RuPd2NiSi8 (Cm)

This crystal was modelled from RuCo2NiSi8 (Cm; itself made from NiSi2 by substitution) by replacing Co by Pd.

The geometry is from PBE (VASP, 450 eV cutoff) under symmetry constraints. Values from the machine-learned potential PET-OMat-S follow a separate relaxation.

Computing times, on virtual CPUs of a shared server
Method | k-points | One run
PBE (VASP) | 8×8×5 | 2.5 min on 6 CPUs
PET-OMat-S | n/a | under 1 s on 1 CPU
One run is the wall time to compute the 12-atom cell from scratch, at fixed geometry with those k-points, plus any analysis of its bands, orbitals and charges, which differs between methods.

The density of states is a broadened average over interpolated bands, and can be 20% or more from the value at the Fermi level itself. The properties listed below are for a state with no moment on Ni.

The crystal is monoclinic (Cm). Its primitive cell in extended XYZ format, in Å:
12
Lattice="-1.981 1.0496 -6.5527 1.981 1.0496 -6.5527 0 -7.0229 -0.0193" pbc="T T T"
Si 0 -4.71 -0.931
Si 0 0.11 -2.438
Si 0 -0.225 -7.319
Si 0 -2.541 -9.057
Si 0 -4.736 -10.599
Si 0 -0.334 -12.345
Si 0 -2.481 -4.148
Si 0 -4.772 -5.666
Pd 0 2.071 -13.043
Pd 0 -0.107 -9.824
Ni 0 -4.701 -3.307
Ru 0 -2.556 -6.614

Formation energy (eV/atom): PBE gives −0.287, PET-OMat-S gives −0.291
Volume per atom (Å³): PBE gives 15.20, PET-OMat-S gives 15.17
Bulk modulus (GPa): PET-OMat-S gives 137
Density of states within 0.4 eV of E_F (states/eV per atom): PBE gives 0.27

It has no band gap in PBE.

At 0 K, PET-OMat-S finds no imaginary vibration in a supercell of 48 atoms.